Crystal record: TaRu3B (Pm-3m)

The starting structure is a calculated one from the Alexandria database (agm002361377).

How was it computed?
We optimised the atoms and lattice with plane-wave r2SCAN in our DFT code, keeping the symmetry. For comparison we relaxed it with PBEsol (our DFT code).

Computing times, on virtual CPUs of a shared AMD EPYC server
Method | k-points | One run
r2SCAN (our DFT code) | 9×9×9 | 20 s on 1 CPU
PBEsol (our DFT code) | 9×9×9 | 12 s on 1 CPU
r2SCAN+rVV10 (VASP) | 9×9×9 | not given
MS1 (VASP) | 9×9×9 | not given
HSE06 (our DFT code) | 7×7×7 | 34 s on 2 CPUs
HSE03+SOC (our DFT code) | 7×7×7 | 80 s on 8 CPUs
RPA@r2SCAN (VASP) | n/a | not given
PBEsol+DMFT (w2dynamics) | 16×16×16 | not given
One run is the wall time to compute the 5-atom cell from scratch, at fixed geometry with those k-points, plus any analysis of its bands, orbitals and charges, which differs between methods. The RPA's time for a cell covers about twenty starts of its program, on the primitive cell and several k-meshes, which count as one run. DMFT's k-points and times are for primitive cells, which can have fewer atoms, and one run covers its bands and all the iterations of its loop.

The plasma energy is the unscreened one, from the bands' slopes on the Fermi surface, which was sampled on a fine grid of its own, and not on the k-mesh. It is not the plasmon's energy, which is shifted by transitions between bands. Among metals that have been measured, Drude fits to optical data mostly come within 10% of such values for simple and noble metals. They are up to about 40% lower for transition metals and their compounds, and lower still for strongly correlated ones. Spin-orbit coupling can matter with Ta: in tests on metals with 5d elements, it lowered the plasma energy by 5% typically and 17% at most. The resistivity is only the part that phonons cause in a perfect, ordered crystal, by the Boltzmann equation with harmonic phonons and no thermal expansion. In tests, half of 74 compounds measured 1.1 to 2 times r2SCAN's value, or 1.2 to 2.1 times PBEsol's, in part from their defects. A quarter measured more, carbides often several times as much, and a few about a third less than was computed. Spin-orbit coupling is left out, and can matter with Ta: in tests with Ta, W, Re, Ir and Pt, leaving it out put the resistivity 4 to 36% low.

What does the calculation predict?
Method | Formation energy (eV/atom) | Volume per atom (Å³) | Resistivity from phonons at 300 K (mean over directions), in μΩ cm | Drude plasma energy (mean over directions), in eV
r2SCAN | −0.343 | 13.21 | 16.8 | 3.82
PBEsol | −0.310 | 13.05 | 14.7 | 3.92

It has no band gap in r2SCAN, and the states at the Fermi level are mainly Ru d. It has none in HSE06 or HSE03+SOC either. Dynamical mean-field theory (PBEsol+DMFT in w2dynamics; U = 4.7 eV and J = 0.62 eV on Ru d) describes the paramagnet at 600 K. Such results depend on U and J. The paramagnet is a Fermi liquid. It has a mass enhancement of 1.2 and no large unscreened d moment.

What is known of its stability?
At 0 K, r2SCAN finds no imaginary vibration in a supercell of 135 atoms, though the machine-learned potential SevenNet-0 finds a vibration that is very soft or unstable. The RPA's numerical error is about 5 meV per atom in a crystal with a clear gap and 15 in one without, or at times three times that, so it doesn't resolve smaller differences. In RPA@r2SCAN (VASP), at the r2SCAN geometry, this crystal's formation energy from the elements is −0.298 eV/atom.

Where are the atoms?
Cubic, Pm-3m (No. 221), with a = 4.042 Å
B 1b (1/2, 1/2, 1/2)
Ru 3c (0, 1/2, 1/2)
Ta 1a (0, 0, 0)